Relaxed structures: Ca2SnSb

Biaxial strain was applied to Ca2SnSb in the (010) plane. Positive strain is tensile. Indices refer to the conventional cell of the ordered crystal (Amm2). The atoms and the rest of the lattice relaxed, so that the only stress is the imposed one.

Ca2SnSb (Amm2), +0.8% biaxial strain in the (010) plane, relaxed in PBEsol (VASP):
{"group": "Amm2", "cell": {"a": 4.256, "b": 4.678, "c": 11.741}, "sites": [["Ca", "2a", 0, 0, 0.866], ["Ca", "2b", 0.5, 0, 0.135], ["Sb", "2a", 0, 0, 0.5911], ["Sn", "2b", 0.5, 0, 0.4079]]}

Ca2SnSb (Amm2), +1.6% biaxial strain in the (010) plane, relaxed in PBEsol (VASP):
{"group": "Amm2", "cell": {"a": 4.29, "b": 4.655, "c": 11.834}, "sites": [["Ca", "2a", 0, 0, 0.866], ["Ca", "2b", 0.5, 0, 0.135], ["Sb", "2a", 0, 0, 0.5906], ["Sn", "2b", 0.5, 0, 0.4084]]}

Ca2SnSb (Amm2), +2.4% biaxial strain in the (010) plane, relaxed in PBEsol (VASP):
{"group": "Amm2", "cell": {"a": 4.324, "b": 4.632, "c": 11.927}, "sites": [["Ca", "2a", 0, 0, 0.8661], ["Ca", "2b", 0.5, 0, 0.135], ["Sb", "2a", 0, 0, 0.5901], ["Sn", "2b", 0.5, 0, 0.4088]]}

Ca2SnSb (Amm2), +2.4% biaxial strain in the (010) plane, other dimensions held, relaxed in PBEsol (VASP):
{"group": "Amm2", "cell": {"a": 4.324, "b": 4.703, "c": 11.927}, "sites": [["Ca", "2a", 0, 0, 0.8662], ["Ca", "2b", 0.5, 0, 0.1346], ["Sb", "2a", 0, 0, 0.5904], ["Sn", "2b", 0.5, 0, 0.4087]]}
